Relaxed structures: NiClI

Sheets with different numbers of (0001) layers were taken from layered NiClI, stacked as in the bulk. Each sheet stands free in vacuum, and its atoms and in-plane lattice relaxed.

A sheet of NiClI (R3m), 2 layers, spin-polarized, relaxed in PBE+D3(BJ) (VASP):
6
Lattice="3.6986 0 0 -1.8493 3.2031 0 0 0 21.8185" pbc="T T F"
Cl 1.849 1.068 6.464
Ni 0 0 7.693
I 0 2.135 9.284
Cl 0 0 12.544
Ni 0 2.135 13.773
I 1.849 1.068 15.371

A sheet of NiClI (R3m), 3 layers, spin-polarized, relaxed in PBE+D3(BJ) (VASP):
9
Lattice="3.6994 0 0 -1.8497 3.2038 0 0 0 27.824" pbc="T T F"
Cl 1.85 1.068 6.449
Ni 0 0 7.679
I 0 2.136 9.268
Cl 0 0 12.506
Ni 0 2.136 13.747
I 1.85 1.068 15.325
Cl 0 2.136 18.561
Ni 1.85 1.068 19.794
I 0 0 21.389
